Computed properties of Li2CdGeSe3Te (Cm)

This crystal was derived from Ag2CdGeSe3Te (Cm) by replacing Ag by Li.

Method
VASP relaxed the cell in r2SCAN, with PBE PAW potentials (Li_sv, Ge_d, Se, Cd, Te), a 520 eV cutoff, Gaussian smearing of 0.02 eV. That geometry also served for G0W0@r2SCAN (VASP). A copy was also relaxed with PBEsol (GPAW).

Computing times, on virtual CPUs of a shared AMD EPYC server
Method | k-points | One run
r2SCAN (VASP) | 5×5×5 | not given
PBEsol (GPAW) | 5×5×5 | 2.2 min on 2 CPUs
HSE06 (VASP) | 3×3×3 | not given
G0W0@r2SCAN (VASP) | 3×3×3 | not given
evGW0@PBEsol (VASP) | 2×2×2 | not given
One run is the wall time to compute the 8-atom cell from scratch, at fixed geometry with those k-points, plus any analysis of its bands, orbitals and charges, which differs between methods.

The G0W0@r2SCAN gap is rough, as its basis and k-mesh aren't fully converged. Spin-orbit coupling is left out of the properties listed below, though the crystal holds Te.

Structure
The crystal is monoclinic (Cm). Its primitive cell in POSCAR format:
Li2CdGeSe3Te
1.0
-4.2305 -4.1535 -0.0009
-4.2305 4.1535 -0.0009
4.1354 0 -5.9295
Ge Se Li Cd Te
1 3 2 1 1
Direct
0.9801 0.9801 0.4808
0.8765 0.8765 0.7235
0.0906 0.6394 0.2327
0.6394 0.0906 0.2327
0.7761 0.2329 0.0048
0.2329 0.7761 0.0048
0.4917 0.4917 0.4788
0.351 0.351 0.7527

Properties
Band gap (eV): r2SCAN gives 1.44, G0W0@r2SCAN gives 2.41, PBEsol gives 0.98
Formation energy (eV/atom): r2SCAN gives −0.818, PBEsol gives −0.650
Volume per atom (Å³): r2SCAN gives 26.05, PBEsol gives 25.55
Harmonic-mean electron mass (m_e): PBEsol gives 0.156

In r2SCAN the gap is nearly direct; the valence edge is mainly Te p and Se p; the conduction edge is mainly Se p, Ge s and Cd s. The self-consistent evGW0@PBEsol in the program VASP gives a band gap of 2.19 eV.

Stability
At 0 K, the machine-learned potential MACE-MPA-0 finds no imaginary vibration in a supercell of 64 atoms.